Relaxed structures: In3Ga4As7

One point defect at a time was put into In3Ga4As7: Ga vacancy (site 4 of 4); Ga-on-In antisite (site 1 of 3). The perfect cell has 28 atoms. Its lattice was held, and the atoms relaxed.

In3Ga4As7 (P1), relaxed in r2SCAN (VASP):
28
Lattice="0 -8.2695 0 9.0371 -2.0674 -0.0043 5.2275 2.0674 9.4002" pbc="T T T"
Ga 0.056 -8.269 0.002
Ga 0.056 -4.134 0.002
As 4.657 -8.27 1.142
As 4.657 -4.135 1.142
Ga 3.285 -6.202 1.342
Ga 3.285 -2.067 1.342
As 7.963 -6.202 2.196
As 7.963 -2.067 2.196
Ga 6.642 -8.269 2.616
Ga 6.642 -4.134 2.616
As 2.366 -6.203 3.609
As 2.366 -2.068 3.609
In 9.869 -6.203 4.009
In 9.869 -2.068 4.009
As 5.92 -4.134 4.973
As 5.92 0.001 4.973
In 4.365 -6.202 5.302
In 4.365 -2.067 5.302
As 8.93 -6.203 6.469
As 8.93 -2.069 6.469
Ga 7.598 -4.136 6.778
Ga 7.598 -0.001 6.778
As 12.503 -8.269 7.759
As 12.503 -4.135 7.759
In 10.958 -6.202 8.144
In 10.958 -2.067 8.144
As 6.657 -4.134 9.085
As 6.657 0.001 9.085

In3Ga4As7 (P1), relaxed in PBEsol (GPAW):
28
Lattice="0 -8.272 0 9.0312 -2.068 -0.0026 5.2259 2.068 9.4014" pbc="T T T"
Ga 0.054 -8.272 0.001
Ga 0.054 -4.136 0.001
As 4.661 -8.272 1.132
As 4.661 -4.136 1.132
Ga 3.285 -6.204 1.339
Ga 3.285 -2.068 1.339
As 7.968 -6.204 2.209
As 7.968 -2.068 2.209
Ga 6.64 -8.272 2.622
Ga 6.64 -4.136 2.622
As 2.364 -6.204 3.617
As 2.364 -2.068 3.617
In 9.869 -6.204 4.013
In 9.869 -2.068 4.013
As 5.901 -4.136 4.981
As 5.901 0 4.981
In 4.355 -6.204 5.306
In 4.355 -2.068 5.306
As 8.937 -6.204 6.464
As 8.937 -2.068 6.464
Ga 7.596 -4.136 6.779
Ga 7.596 0 6.779
As 12.485 -8.272 7.755
As 12.485 -4.136 7.755
In 10.952 -6.204 8.141
In 10.952 -2.068 8.141
As 6.653 -4.136 9.085
As 6.653 0 9.085

A neutral Ga vacancy (site 4 of 4) in In3Ga4As7 (P1), 28-atom cell, relaxed in r2SCAN (VASP):
27
Lattice="0 -8.2695 0 9.0371 -2.0674 -0.0043 5.2275 2.0674 9.4002" pbc="T T T"
As 4.547 -8.194 1.243
As 4.554 -4.208 1.243
Ga 3.322 -2.062 1.365
As 7.972 -6.213 2.206
As 7.981 -2.053 2.184
Ga 6.601 -8.272 2.612
Ga 6.625 -4.125 2.606
As 2.59 -6.199 3.223
As 2.351 -2.071 3.624
In 9.952 -6.313 3.965
In 9.961 -1.958 3.953
As 5.903 -4.155 4.98
As 5.911 0.013 5.001
In 4.27 -6.207 5.263
In 4.354 -2.069 5.322
As 8.957 -6.215 6.444
As 8.953 -2.055 6.432
Ga 7.588 -4.138 6.792
Ga 7.603 0.003 6.804
As 12.451 -8.269 7.773
As 12.47 -4.138 7.785
In 10.888 -6.186 8.246
In 10.886 -2.086 8.241
As 6.746 -4.129 9.13
As 6.652 -0.005 9.11
Ga 5.316 -6.151 9.369
Ga 5.302 -2.115 9.395

A neutral Ga vacancy (site 4 of 4) in In3Ga4As7 (P1), 28-atom cell, relaxed in PBEsol (GPAW):
27
Lattice="0 -8.272 0 9.0312 -2.068 -0.0026 5.2259 2.068 9.4014" pbc="T T T"
Ga 0.091 -4.197 0.006
As 4.493 -8.119 1.245
As 4.513 -4.28 1.255
Ga 3.356 -2.062 1.353
As 7.977 -6.219 2.226
As 7.966 -2.051 2.187
Ga 6.572 -8.27 2.605
Ga 6.608 -4.133 2.618
As 2.628 -6.203 3.109
As 2.35 -2.068 3.621
In 9.962 -1.938 3.937
In 9.972 -6.336 3.96
As 5.878 -4.164 5.005
As 5.882 0.02 5.007
In 4.227 -6.21 5.241
In 4.341 -2.068 5.329
As 8.974 -6.219 6.433
As 8.97 -2.053 6.421
Ga 7.598 -4.14 6.811
Ga 7.601 0.004 6.807
As 12.425 -8.268 7.771
As 12.46 -4.145 7.796
In 10.874 -6.185 8.264
In 10.88 -2.091 8.26
As 6.653 -0.004 9.119
As 6.812 -4.133 9.196
Ga 5.321 -6.141 9.364

A neutral Ga-on-In antisite (site 1 of 3) in In3Ga4As7 (P1), 28-atom cell, relaxed in r2SCAN (VASP):
28
Lattice="0 -8.2695 0 9.0371 -2.0674 -0.0043 5.2275 2.0674 9.4002" pbc="T T T"
As 4.708 -4.137 1.011
As 4.651 -8.267 1.138
Ga 3.284 -6.187 1.299
Ga 3.305 -2.083 1.307
As 7.958 -6.2 2.21
As 7.973 -2.068 2.226
Ga 6.636 -8.271 2.623
Ga 6.622 -4.131 2.608
As 2.408 -6.187 3.594
As 2.389 -2.083 3.584
In 9.88 -6.207 4.01
In 9.916 -2.063 4.02
As 5.904 -4.12 4.992
As 5.94 -0.016 4.992
In 4.374 -6.22 5.348
In 4.34 -2.05 5.336
As 8.931 -6.198 6.468
As 9.044 -2.068 6.534
Ga 7.623 -4.114 6.778
Ga 7.636 -0.017 6.789
As 12.409 -8.367 7.787
As 12.405 -4.04 7.783
In 10.957 -6.203 8.143
Ga 10.952 -2.07 8.139
As 6.61 -4.131 9.062
As 6.651 -0.003 9.078
Ga 5.239 -2.046 9.394
Ga 5.245 2.046 9.398

A neutral Ga-on-In antisite (site 1 of 3) in In3Ga4As7 (P1), 28-atom cell, relaxed in PBEsol (GPAW):
28
Lattice="0 -8.272 0 9.0312 -2.068 -0.0026 5.2259 2.068 9.4014" pbc="T T T"
Ga 0.018 -0.019 -0.001
As 4.706 -4.14 1.012
As 4.655 -8.268 1.127
Ga 3.281 -6.188 1.299
Ga 3.305 -2.084 1.308
As 7.965 -6.202 2.222
As 7.975 -2.07 2.237
Ga 6.634 -8.273 2.627
Ga 6.619 -4.135 2.615
As 2.403 -6.192 3.604
As 2.386 -2.081 3.595
In 9.88 -6.209 4.014
In 9.91 -2.064 4.024
As 5.885 -4.123 4.997
As 5.921 -0.014 4.997
In 4.363 -6.221 5.349
In 4.333 -2.051 5.338
As 8.939 -6.201 6.463
As 9.041 -2.07 6.523
Ga 7.618 -4.116 6.777
Ga 7.633 -0.019 6.789
As 12.4 -8.359 7.781
As 12.398 -4.049 7.777
In 10.952 -6.203 8.14
Ga 10.946 -2.069 8.136
As 6.609 -4.133 9.063
As 6.648 -0.002 9.079
Ga 5.241 -2.049 9.394
